Computed properties of La4Sn2Pb (I-42d)

La4Sn2Pb was built from La4Pb3 (I-43d) by replacing 66.7% of the Pb by Sn in an ordered pattern.

VASP relaxed the cell in PBEsol, with PBE PAW potentials (Sn_d, La, Pb_d), a 450 eV cutoff, Gaussian smearing of 0.1 eV. That geometry also served for SCAN (VASP). A copy was also relaxed with the machine-learned potential MACE-MPA-0.

Computing times, on virtual CPUs of a shared Intel Xeon server
Method | k-points | One run
PBEsol (VASP) | 5×5×5 | 3 min on 16 CPUs
SCAN (VASP) | 5×5×5 | 14 min on 8 CPUs
MACE-MPA-0 | n/a | under 1 s on 1 CPU
One run is the wall time to compute the 14-atom cell from scratch, at fixed geometry with those k-points, plus any analysis of its bands, orbitals and charges, which differs between methods.

The density of states is a broadened average over interpolated bands, and can be 20% or more from the value at the Fermi level itself.

data_La4Sn2Pb
_symmetry_space_group_name_H-M 'I-42d'
_symmetry_Int_Tables_number 122
_cell_length_a 9.688
_cell_length_b 9.688
_cell_length_c 9.721
_cell_angle_alpha 90
_cell_angle_beta 90
_cell_angle_gamma 90
loop_
_atom_site_label
_atom_site_fract_x
_atom_site_fract_y
_atom_site_fract_z
La1 0.1777 0.072 0.1942
Sn1 0.25 0.3745 0.375
Pb1 0 0 0.5

Property | PBEsol | MACE-MPA-0 | SCAN
Formation energy (eV/atom) | −0.743 | −0.739 | n/a
Volume per atom (Å³) | 32.58 | 33.90 | n/a
Bulk modulus (GPa) | n/a | 36 | n/a
Density of states within 0.4 eV of E_F (states/eV per atom) | 0.70 | n/a | 0.54

It has no band gap in PBEsol, and the states at the Fermi level are mainly La d.

At 0 K, MACE-MPA-0 finds no imaginary vibration at the zone centre.